Relaxed structures: Fe2CoPt

One point defect at a time was put into Fe2CoPt: Fe vacancy (site 2 of 2); Fe-on-Pt antisite; Co-on-Pt antisite. The perfect cell has 36 atoms. Its lattice was held, and the atoms relaxed.

Fe2CoPt (I-4m2), spin-polarized, relaxed in r2SCAN:
{"group": "I-4m2", "cell": {"a": 3.635, "c": 7.718}, "sites": [["Co", "2b", 0, 0, 0.5], ["Fe", "2a", 0, 0, 0], ["Fe", "2c", 0, 0.5, 0.25], ["Pt", "2d", 0, 0.5, 0.75]]}

A neutral Fe vacancy (site 2 of 2) in Fe2CoPt (I-4m2), 36-atom cell, spin-polarized, relaxed in r2SCAN:
{"group": "I-4m2", "cell": {"a": 10.904, "c": 7.718}, "sites": [["Co", "2c", 0, 0.5, 0.25], ["Co", "8h", 0.1714, 0.3286, 0.75], ["Co", "8i", 0, 0.1665, 0.2503], ["Fe", "2d", 0, 0.5, 0.75], ["Fe", "8g", 0.1711, 0.1711, 0.5], ["Fe", "8h", 0.1638, 0.3362, 0.25], ["Fe", "8i", 0, 0.1653, 0.7445], ["Fe", "8i", 0, 0.3318, 0.9904], ["Pt", "2b", 0, 0, 0.5], ["Pt", "8g", 0.1568, 0.1568, 0], ["Pt", "8i", 0, 0.3356, 0.5025]]}

A neutral Fe vacancy (site 2 of 2) in Fe2CoPt (I-4m2), 36-atom cell, spin-polarized, relaxed in PBEsol:
{"group": "I-4m2", "cell": {"a": 10.851, "c": 7.446}, "sites": [["Co", "2c", 0, 0.5, 0.25], ["Co", "8h", 0.1665, 0.3335, 0.75], ["Co", "8i", 0, 0.169, 0.2521], ["Fe", "2d", 0, 0.5, 0.75], ["Fe", "8g", 0.1699, 0.1699, 0.5], ["Fe", "8h", 0.1661, 0.3339, 0.25], ["Fe", "8i", 0, 0.1633, 0.7504], ["Fe", "8i", 0, 0.3324, 0.9981], ["Pt", "2b", 0, 0, 0.5], ["Pt", "8g", 0.161, 0.161, 0], ["Pt", "8i", 0, 0.3341, 0.5012]]}

A neutral Fe-on-Pt antisite in Fe2CoPt (I-4m2), 36-atom cell, spin-polarized, relaxed in r2SCAN:
{"group": "I-4m2", "cell": {"a": 10.904, "c": 7.718}, "sites": [["Co", "2d", 0, 0.5, 0.75], ["Co", "8h", 0.1652, 0.3348, 0.25], ["Co", "8i", 0, 0.1454, 0.7614], ["Fe", "2a", 0, 0, 0], ["Fe", "2b", 0, 0, 0.5], ["Fe", "2c", 0, 0.5, 0.25], ["Fe", "8g", 0.165, 0.165, 0], ["Fe", "8h", 0.1693, 0.3307, 0.75], ["Fe", "8i", 0, 0.1753, 0.2513], ["Fe", "8i", 0, 0.3329, 0.5086], ["Pt", "8g", 0.1667, 0.1667, 0.5], ["Pt", "8i", 0, 0.3317, 0.9942]]}

A neutral Fe-on-Pt antisite in Fe2CoPt (I-4m2), 36-atom cell, spin-polarized, relaxed in PBEsol:
{"group": "I-4m2", "cell": {"a": 10.851, "c": 7.446}, "sites": [["Co", "2d", 0, 0.5, 0.75], ["Co", "8h", 0.1665, 0.3335, 0.25], ["Co", "8i", 0, 0.1632, 0.753], ["Fe", "2a", 0, 0, 0], ["Fe", "2b", 0, 0, 0.5], ["Fe", "2c", 0, 0.5, 0.25], ["Fe", "8g", 0.163, 0.163, 0], ["Fe", "8h", 0.1672, 0.3328, 0.75], ["Fe", "8i", 0, 0.1663, 0.249], ["Fe", "8i", 0, 0.3324, 0.5006], ["Pt", "8g", 0.1674, 0.1674, 0.5], ["Pt", "8i", 0, 0.333, 0.9996]]}

A neutral Co-on-Pt antisite in Fe2CoPt (I-4m2), 36-atom cell, spin-polarized, relaxed in r2SCAN:
{"group": "I-4m2", "cell": {"a": 10.904, "c": 7.718}, "sites": [["Co", "2a", 0, 0, 0], ["Co", "2d", 0, 0.5, 0.75], ["Co", "8h", 0.1629, 0.3371, 0.25], ["Co", "8i", 0, 0.1595, 0.7501], ["Fe", "2b", 0, 0, 0.5], ["Fe", "2c", 0, 0.5, 0.25], ["Fe", "8g", 0.1583, 0.1583, 0], ["Fe", "8h", 0.1694, 0.3306, 0.75], ["Fe", "8i", 0, 0.1679, 0.2535], ["Fe", "8i", 0, 0.334, 0.5107], ["Pt", "8g", 0.17, 0.17, 0.5], ["Pt", "8i", 0, 0.3317, 0.9965]]}

A neutral Co-on-Pt antisite in Fe2CoPt (I-4m2), 36-atom cell, spin-polarized, relaxed in PBEsol:
{"group": "I-4m2", "cell": {"a": 10.851, "c": 7.446}, "sites": [["Co", "2a", 0, 0, 0], ["Co", "2d", 0, 0.5, 0.75], ["Co", "8h", 0.1666, 0.3334, 0.25], ["Co", "8i", 0, 0.1627, 0.753], ["Fe", "2b", 0, 0, 0.5], ["Fe", "2c", 0, 0.5, 0.25], ["Fe", "8g", 0.1617, 0.1617, 0], ["Fe", "8h", 0.1671, 0.3329, 0.75], ["Fe", "8i", 0, 0.1633, 0.2473], ["Fe", "8i", 0, 0.3323, 0.4991], ["Pt", "8g", 0.1675, 0.1675, 0.5], ["Pt", "8i", 0, 0.3331, 0.9999]]}
